Relaxed structures: Ba3SiS4O

Hydrostatic pressure was applied to Ba3SiS4O. The atoms and the lattice relaxed at each pressure.

Ba3SiS4O (R3m), relaxed in PBEsol+SOC (our DFT code):
{"group": "R3m", "cell": {"a": 9.17, "c": 10.018}, "sites": [["Ba", "9b", 0.1795, 0.3589, 0.3601], ["O", "3a", 0, 0, 0.813], ["S", "3a", 0, 0, 0.498], ["S", "9b", 0.079, 0.5395, 0.7109], ["Si", "3a", 0, 0, 0.9762]]}

Ba3SiS4O (R3m), relaxed in r2SCAN+SOC (our DFT code):
{"group": "R3m", "cell": {"a": 9.286, "c": 10.146}, "sites": [["Ba", "9b", 0.1793, 0.3585, 0.3621], ["O", "3a", 0, 0, 0.8145], ["S", "3a", 0, 0, 0.5004], ["S", "9b", 0.0825, 0.5413, 0.7081], ["Si", "3a", 0, 0, 0.9745]]}

Ba3SiS4O (R3m), relaxed in PBEsol+D3 (SIESTA):
{"group": "R3m", "cell": {"a": 9.175, "c": 9.943}, "sites": [["Ba", "9b", 0.1799, 0.3598, 0.3602], ["O", "3a", 0, 0, 0.8109], ["S", "3a", 0, 0, 0.496], ["S", "9b", 0.077, 0.5385, 0.7117], ["Si", "3a", 0, 0, 0.9775]]}

Ba3SiS4O (R3m), at 0.5 GPa, relaxed in HSE06 (our DFT code):
{"group": "R3m", "cell": {"a": 9.217, "c": 10.169}, "sites": [["Ba", "9b", 0.1789, 0.3577, 0.3594], ["O", "3a", 0, 0, 0.8157], ["S", "3a", 0, 0, 0.5004], ["S", "9b", 0.0818, 0.5409, 0.7103], ["Si", "3a", 0, 0, 0.975]]}

Ba3SiS4O (R3m), at 0.5 GPa, relaxed in PBEsol (GPAW):
{"group": "R3m", "cell": {"a": 9.18, "c": 10.002}, "sites": [["Ba", "9b", 0.1794, 0.3588, 0.3598], ["O", "3a", 0, 0, 0.8126], ["S", "3a", 0, 0, 0.497], ["S", "9b", 0.079, 0.5395, 0.7114], ["Si", "3a", 0, 0, 0.977]]}

Ba3SiS4O (R3m), at 0.5 GPa, relaxed in r2SCAN (our DFT code):
{"group": "R3m", "cell": {"a": 9.265, "c": 10.072}, "sites": [["Ba", "9b", 0.1794, 0.3588, 0.3624], ["O", "3a", 0, 0, 0.8138], ["S", "3a", 0, 0, 0.4992], ["S", "9b", 0.0821, 0.541, 0.7082], ["Si", "3a", 0, 0, 0.975]]}

Ba3SiS4O (R3m), at 0.5 GPa, relaxed in PBEsol+SOC (our DFT code):
{"group": "R3m", "cell": {"a": 9.151, "c": 9.943}, "sites": [["Ba", "9b", 0.1796, 0.3592, 0.3606], ["O", "3a", 0, 0, 0.8123], ["S", "3a", 0, 0, 0.4969], ["S", "9b", 0.0785, 0.5393, 0.7108], ["Si", "3a", 0, 0, 0.9766]]}

Ba3SiS4O (R3m), at 0.5 GPa, relaxed in r2SCAN+SOC (our DFT code):
{"group": "R3m", "cell": {"a": 9.265, "c": 10.071}, "sites": [["Ba", "9b", 0.1794, 0.3588, 0.3625], ["O", "3a", 0, 0, 0.8138], ["S", "3a", 0, 0, 0.4992], ["S", "9b", 0.0821, 0.541, 0.7082], ["Si", "3a", 0, 0, 0.975]]}

Ba3SiS4O (R3m), at 0.5 GPa, relaxed in PBEsol+D3 (SIESTA):
{"group": "R3m", "cell": {"a": 9.158, "c": 9.872}, "sites": [["Ba", "9b", 0.1801, 0.3601, 0.3608], ["O", "3a", 0, 0, 0.8104], ["S", "3a", 0, 0, 0.495], ["S", "9b", 0.0765, 0.5383, 0.7114], ["Si", "3a", 0, 0, 0.9781]]}

Ba3SiS4O (R3m), at 1 GPa, relaxed in HSE06 (our DFT code):
{"group": "R3m", "cell": {"a": 9.196, "c": 10.097}, "sites": [["Ba", "9b", 0.179, 0.3581, 0.3598], ["O", "3a", 0, 0, 0.815], ["S", "3a", 0, 0, 0.4993], ["S", "9b", 0.0814, 0.5407, 0.7103], ["Si", "3a", 0, 0, 0.9754]]}

Ba3SiS4O (R3m), at 1 GPa, relaxed in PBEsol (GPAW):
{"group": "R3m", "cell": {"a": 9.161, "c": 9.93}, "sites": [["Ba", "9b", 0.1795, 0.3591, 0.3602], ["O", "3a", 0, 0, 0.8119], ["S", "3a", 0, 0, 0.4959], ["S", "9b", 0.0785, 0.5393, 0.7113], ["Si", "3a", 0, 0, 0.9774]]}

Ba3SiS4O (R3m), at 1 GPa, relaxed in r2SCAN (our DFT code):
{"group": "R3m", "cell": {"a": 9.246, "c": 9.999}, "sites": [["Ba", "9b", 0.1795, 0.3591, 0.3628], ["O", "3a", 0, 0, 0.8132], ["S", "3a", 0, 0, 0.4981], ["S", "9b", 0.0816, 0.5408, 0.7083], ["Si", "3a", 0, 0, 0.9754]]}

Ba3SiS4O (R3m), at 1 GPa, relaxed in PBEsol+SOC (our DFT code):
{"group": "R3m", "cell": {"a": 9.133, "c": 9.869}, "sites": [["Ba", "9b", 0.1798, 0.3596, 0.3611], ["O", "3a", 0, 0, 0.8116], ["S", "3a", 0, 0, 0.4958], ["S", "9b", 0.078, 0.539, 0.7107], ["Si", "3a", 0, 0, 0.9771]]}

Ba3SiS4O (R3m), at 1 GPa, relaxed in r2SCAN+SOC (our DFT code):
{"group": "R3m", "cell": {"a": 9.245, "c": 9.998}, "sites": [["Ba", "9b", 0.1795, 0.3591, 0.3628], ["O", "3a", 0, 0, 0.8132], ["S", "3a", 0, 0, 0.4981], ["S", "9b", 0.0816, 0.5408, 0.7083], ["Si", "3a", 0, 0, 0.9754]]}

Ba3SiS4O (R3m), at 1 GPa, relaxed in PBEsol+D3 (SIESTA):
{"group": "R3m", "cell": {"a": 9.142, "c": 9.8}, "sites": [["Ba", "9b", 0.1802, 0.3605, 0.3614], ["O", "3a", 0, 0, 0.8098], ["S", "3a", 0, 0, 0.494], ["S", "9b", 0.076, 0.538, 0.7111], ["Si", "3a", 0, 0, 0.9786]]}

Ba3SiS4O (R3m), at 1.5 GPa, relaxed in HSE06 (our DFT code):
{"group": "R3m", "cell": {"a": 9.177, "c": 10.027}, "sites": [["Ba", "9b", 0.1792, 0.3584, 0.3602], ["O", "3a", 0, 0, 0.8144], ["S", "3a", 0, 0, 0.4983], ["S", "9b", 0.081, 0.5405, 0.7103], ["Si", "3a", 0, 0, 0.9758]]}

Ba3SiS4O (R3m), at 1.5 GPa, relaxed in PBEsol (GPAW):
{"group": "R3m", "cell": {"a": 9.145, "c": 9.859}, "sites": [["Ba", "9b", 0.1797, 0.3594, 0.3609], ["O", "3a", 0, 0, 0.8113], ["S", "3a", 0, 0, 0.495], ["S", "9b", 0.078, 0.539, 0.7111], ["Si", "3a", 0, 0, 0.9779]]}

Ba3SiS4O (R3m), at 1.5 GPa, relaxed in r2SCAN (our DFT code):
{"group": "R3m", "cell": {"a": 9.227, "c": 9.929}, "sites": [["Ba", "9b", 0.1797, 0.3593, 0.3632], ["O", "3a", 0, 0, 0.8126], ["S", "3a", 0, 0, 0.497], ["S", "9b", 0.0812, 0.5406, 0.7083], ["Si", "3a", 0, 0, 0.9759]]}

Ba3SiS4O (R3m), at 1.5 GPa, relaxed in PBEsol+SOC (our DFT code):
{"group": "R3m", "cell": {"a": 9.116, "c": 9.799}, "sites": [["Ba", "9b", 0.1799, 0.3599, 0.3617], ["O", "3a", 0, 0, 0.811], ["S", "3a", 0, 0, 0.4948], ["S", "9b", 0.0776, 0.5388, 0.7105], ["Si", "3a", 0, 0, 0.9775]]}

Ba3SiS4O (R3m), at 1.5 GPa, relaxed in r2SCAN+SOC (our DFT code):
{"group": "R3m", "cell": {"a": 9.227, "c": 9.928}, "sites": [["Ba", "9b", 0.1797, 0.3594, 0.3632], ["O", "3a", 0, 0, 0.8126], ["S", "3a", 0, 0, 0.497], ["S", "9b", 0.0812, 0.5406, 0.7083], ["Si", "3a", 0, 0, 0.9759]]}

Ba3SiS4O (R3m), at 1.5 GPa, relaxed in PBEsol+D3 (SIESTA):
{"group": "R3m", "cell": {"a": 9.125, "c": 9.732}, "sites": [["Ba", "9b", 0.1804, 0.3608, 0.362], ["O", "3a", 0, 0, 0.8092], ["S", "3a", 0, 0, 0.493], ["S", "9b", 0.0756, 0.5378, 0.711], ["Si", "3a", 0, 0, 0.979]]}

Ba3SiS4O (R3m), at 2 GPa, relaxed in HSE06 (our DFT code):
{"group": "R3m", "cell": {"a": 9.159, "c": 9.96}, "sites": [["Ba", "9b", 0.1794, 0.3587, 0.3606], ["O", "3a", 0, 0, 0.8137], ["S", "3a", 0, 0, 0.4973], ["S", "9b", 0.0805, 0.5403, 0.7103], ["Si", "3a", 0, 0, 0.9762]]}

Ba3SiS4O (R3m), at 2 GPa, relaxed in PBEsol (GPAW):
{"group": "R3m", "cell": {"a": 9.128, "c": 9.794}, "sites": [["Ba", "9b", 0.1798, 0.3597, 0.3613], ["O", "3a", 0, 0, 0.8107], ["S", "3a", 0, 0, 0.4941], ["S", "9b", 0.0776, 0.5388, 0.711], ["Si", "3a", 0, 0, 0.9783]]}

Ba3SiS4O (R3m), at 2 GPa, relaxed in r2SCAN (our DFT code):
{"group": "R3m", "cell": {"a": 9.21, "c": 9.861}, "sites": [["Ba", "9b", 0.1798, 0.3596, 0.3636], ["O", "3a", 0, 0, 0.812], ["S", "3a", 0, 0, 0.496], ["S", "9b", 0.0808, 0.5404, 0.7083], ["Si", "3a", 0, 0, 0.9763]]}

Ba3SiS4O (R3m), at 2 GPa, relaxed in PBEsol+SOC (our DFT code):
{"group": "R3m", "cell": {"a": 9.101, "c": 9.729}, "sites": [["Ba", "9b", 0.1801, 0.3602, 0.3623], ["O", "3a", 0, 0, 0.8103], ["S", "3a", 0, 0, 0.4937], ["S", "9b", 0.0771, 0.5386, 0.7103], ["Si", "3a", 0, 0, 0.978]]}

Ba3SiS4O (R3m), at 2 GPa, relaxed in r2SCAN+SOC (our DFT code):
{"group": "R3m", "cell": {"a": 9.21, "c": 9.86}, "sites": [["Ba", "9b", 0.1798, 0.3596, 0.3636], ["O", "3a", 0, 0, 0.812], ["S", "3a", 0, 0, 0.496], ["S", "9b", 0.0808, 0.5404, 0.7083], ["Si", "3a", 0, 0, 0.9763]]}

Ba3SiS4O (R3m), at 2 GPa, relaxed in PBEsol+D3 (SIESTA):
{"group": "R3m", "cell": {"a": 9.112, "c": 9.659}, "sites": [["Ba", "9b", 0.1806, 0.3612, 0.3627], ["O", "3a", 0, 0, 0.8086], ["S", "3a", 0, 0, 0.492], ["S", "9b", 0.0751, 0.5376, 0.7105], ["Si", "3a", 0, 0, 0.9796]]}
